Relaxed structures: Mn5Fe2Ni3

Films of Mn5Fe2Ni3 were cut with (110) or (101) faces. Each has the bulk's composition, and bare surfaces. Indices refer to the conventional cell of the ordered crystal (P4/mmm). On the cubic axes of the simpler crystal in which Fe and Ni aren't told apart, (110) is of the type {110} and (101) is of the type {510}. The in-plane lattice was held at the bulk's, and all atoms relaxed.

The (110) surface of Mn5Fe2Ni3 (P4/mmm), 8.1 Å film, spin-polarized, relaxed in PBEsol (doubtful):
40
Lattice="13.9505 0 0 0 4.0294 0 0 0 19.0439" pbc="T T F"
Mn 0 2.015 6.343
Mn 2.822 2.015 6.405
Mn 5.574 2.015 6.377
Mn 8.376 2.015 6.377
Mn 11.129 2.015 6.405
Ni 1.434 0 6.65
Ni 12.517 0 6.65
Ni 6.975 0 6.671
Fe 4.213 0 6.762
Fe 9.738 0 6.762
Ni 6.975 2.015 8.425
Mn 0 0 8.528
Ni 1.401 2.015 8.46
Fe 4.204 2.015 8.516
Fe 9.747 2.015 8.516
Ni 12.549 2.015 8.46
Mn 2.814 0 8.566
Mn 5.583 0 8.579
Mn 8.368 0 8.579
Mn 11.137 0 8.566
Fe 4.204 0 10.528
Fe 9.747 0 10.528
Mn 0 2.015 10.516
Mn 2.814 2.015 10.478
Mn 5.583 2.015 10.465
Mn 8.368 2.015 10.465
Mn 11.137 2.015 10.478
Ni 1.401 0 10.584
Ni 6.975 0 10.618
Ni 12.549 0 10.584
Fe 4.213 2.015 12.282
Fe 9.738 2.015 12.282
Ni 1.434 2.015 12.394
Ni 6.975 2.015 12.373
Ni 12.517 2.015 12.394
Mn 2.822 0 12.639
Mn 11.129 0 12.639
Mn 0 0 12.701
Mn 5.574 0 12.667
Mn 8.376 0 12.667

The (110) surface of Mn5Fe2Ni3 (P4/mmm), 8.1 Å film, spin-polarized, relaxed in r2SCAN (doubtful):
40
Lattice="14.6133 0 0 0 4.0738 0 0 0 19.0439" pbc="T T F"
Mn 2.704 2.037 6.226
Mn 5.992 2.037 6.226
Mn 8.622 2.037 6.226
Mn 11.909 2.037 6.226
Mn 0 2.037 6.299
Ni 1.419 0 6.596
Fe 4.347 0 6.601
Ni 7.307 0 6.618
Fe 10.266 0 6.601
Ni 13.195 0 6.596
Fe 4.35 2.037 8.175
Fe 10.263 2.037 8.175
Ni 1.408 2.037 8.433
Ni 7.307 2.037 8.426
Ni 13.205 2.037 8.433
Mn 0 0 8.528
Mn 2.851 0 8.576
Mn 5.861 0 8.58
Mn 8.752 0 8.58
Mn 11.762 0 8.576
Mn 0 2.037 10.516
Mn 2.851 2.037 10.468
Mn 5.861 2.037 10.464
Mn 8.752 2.037 10.464
Mn 11.762 2.037 10.468
Ni 1.408 0 10.611
Ni 7.307 0 10.618
Ni 13.205 0 10.611
Fe 4.35 0 10.868
Fe 10.263 0 10.868
Ni 1.419 2.037 12.448
Fe 4.347 2.037 12.442
Ni 7.307 2.037 12.426
Fe 10.266 2.037 12.442
Ni 13.195 2.037 12.448
Mn 0 0 12.745
Mn 2.704 0 12.818
Mn 5.992 0 12.818
Mn 8.622 0 12.818
Mn 11.909 0 12.818

The (101) surface of Mn5Fe2Ni3 (P4/mmm), 11.2 Å film, spin-polarized, relaxed in PBEsol:
40
Lattice="14.2385 0 0 0 2.8492 0 0 0 23.5999" pbc="T T F"
Mn 8.115 0 6.55
Ni 1.341 1.425 6.627
Mn 10.875 0 7.019
Fe 4.06 1.425 7.193
Mn 13.748 0 7.442
Ni 6.525 1.425 7.703
Mn 2.26 0 8.239
Fe 9.253 1.425 8.192
Ni 12.045 1.425 8.651
Mn 4.855 0 8.796
Ni 0.518 1.425 9.246
Mn 7.627 0 9.312
Mn 10.335 0 9.814
Fe 3.284 1.425 9.893
Mn 13.112 0 10.372
Ni 5.968 1.425 10.446
Mn 1.62 0 10.988
Fe 8.704 1.425 10.953
Mn 4.283 0 11.546
Ni 11.45 1.425 11.496
Mn 7.105 0 12.054
Ni 14.176 1.425 12.104
Mn 9.768 0 12.612
Fe 2.684 1.425 12.647
Mn 12.515 0 13.228
Ni 5.42 1.425 13.154
Fe 8.104 1.425 13.707
Mn 1.053 0 13.786
Mn 3.761 0 14.288
Ni 10.87 1.425 14.354
Mn 6.533 0 14.804
Ni 13.582 1.425 14.949
Mn 9.128 0 15.361
Fe 2.135 1.425 15.408
Ni 4.864 1.425 15.897
Mn 11.878 0 16.157
Fe 7.328 1.425 16.406
Mn 0.513 0 16.581
Mn 3.273 0 17.05
Ni 10.047 1.425 16.973

The (101) surface of Mn5Fe2Ni3 (P4/mmm), 11.2 Å film, spin-polarized, relaxed in r2SCAN (doubtful):
40
Lattice="14.8942 0 0 0 2.8806 0 0 0 23.5999" pbc="T T F"
Mn 8.362 0 6.342
Ni 1.564 1.44 6.371
Fe 4.011 1.44 6.743
Mn 11.408 0 6.869
Mn 14.451 0 7.34
Ni 6.543 1.44 7.385
Mn 2.283 0 8.135
Fe 9.618 1.44 8.134
Ni 12.705 1.44 8.494
Mn 4.991 0 8.673
Mn 7.71 0 9.083
Ni 0.535 1.44 9.206
Mn 11.029 0 9.724
Fe 3.328 1.44 9.943
Mn 13.744 0 10.313
Ni 6.132 1.44 10.372
Fe 9.144 1.44 10.676
Mn 1.6 0 11.052
Ni 12.069 1.44 11.484
Mn 4.514 0 11.634
Mn 7.399 0 11.966
Ni 14.738 1.44 12.116
Mn 10.313 0 12.547
Fe 2.768 1.44 12.923
Ni 5.781 1.44 13.228
Mn 13.063 0 13.287
Fe 8.584 1.44 13.657
Mn 0.883 0 13.876
Ni 11.377 1.44 14.393
Mn 4.203 0 14.517
Mn 6.921 0 14.927
Ni 14.102 1.44 15.106
Mn 9.63 0 15.465
Fe 2.295 1.44 15.466
Ni 5.369 1.44 16.215
Mn 12.356 0 16.26
Mn 0.504 0 16.731
Fe 7.901 1.44 16.857
Ni 10.348 1.44 17.228
Mn 3.55 0 17.258
